Relaxed structures: Ba2PtPdPb4

In Ba2PtPdPb4, every Ba atom was replaced by Ca, Sr or Eu. Each began in the structure of Ba2PtPdPb4, and the atoms and the lattice relaxed within its symmetry.

Ca2PtPdPb4 (Amm2), relaxed in PBEsol (VASP):
{"group": "Amm2", "cell": {"a": 7.83, "b": 4.485, "c": 11.212}, "sites": [["Ca", "2a", 0, 0, 0.9865], ["Ca", "2b", 0.5, 0, 0.1299], ["Pb", "4c", 0.2058, 0, 0.6983], ["Pb", "4c", 0.2929, 0, 0.4159], ["Pd", "2a", 0, 0, 0.262], ["Pt", "2b", 0.5, 0, 0.8551]]}

Sr2PtPdPb4 (Amm2), relaxed in PBEsol (VASP):
{"group": "Amm2", "cell": {"a": 7.881, "b": 4.566, "c": 11.579}, "sites": [["Pb", "4c", 0.2023, 0, 0.7022], ["Pb", "4c", 0.2966, 0, 0.4119], ["Pd", "2a", 0, 0, 0.2648], ["Pt", "2b", 0.5, 0, 0.8523], ["Sr", "2a", 0, 0, 0.9887], ["Sr", "2b", 0.5, 0, 0.1278]]}

Ca2PtPdPb4 (Amm2), held on the lattice of Ba2PtPdPb4, relaxed in r2SCAN (VASP):
{"group": "Amm2", "cell": {"a": 8.018, "b": 4.642, "c": 12.435}, "sites": [["Ca", "2a", 0, 0, 0.988], ["Ca", "2b", 0.5, 0, 0.1188], ["Pb", "4c", 0.2072, 0, 0.7059], ["Pb", "4c", 0.2933, 0, 0.4096], ["Pd", "2a", 0, 0, 0.2563], ["Pt", "2b", 0.5, 0, 0.868]]}

Ca2PtPdPb4 (Amm2), held on the lattice of Ba2PtPdPb4, relaxed in PBEsol (VASP):
{"group": "Amm2", "cell": {"a": 7.93, "b": 4.617, "c": 12.129}, "sites": [["Ca", "2a", 0, 0, 0.9892], ["Ca", "2b", 0.5, 0, 0.1219], ["Pb", "4c", 0.2072, 0, 0.7047], ["Pb", "4c", 0.2934, 0, 0.4106], ["Pd", "2a", 0, 0, 0.2598], ["Pt", "2b", 0.5, 0, 0.8602]]}
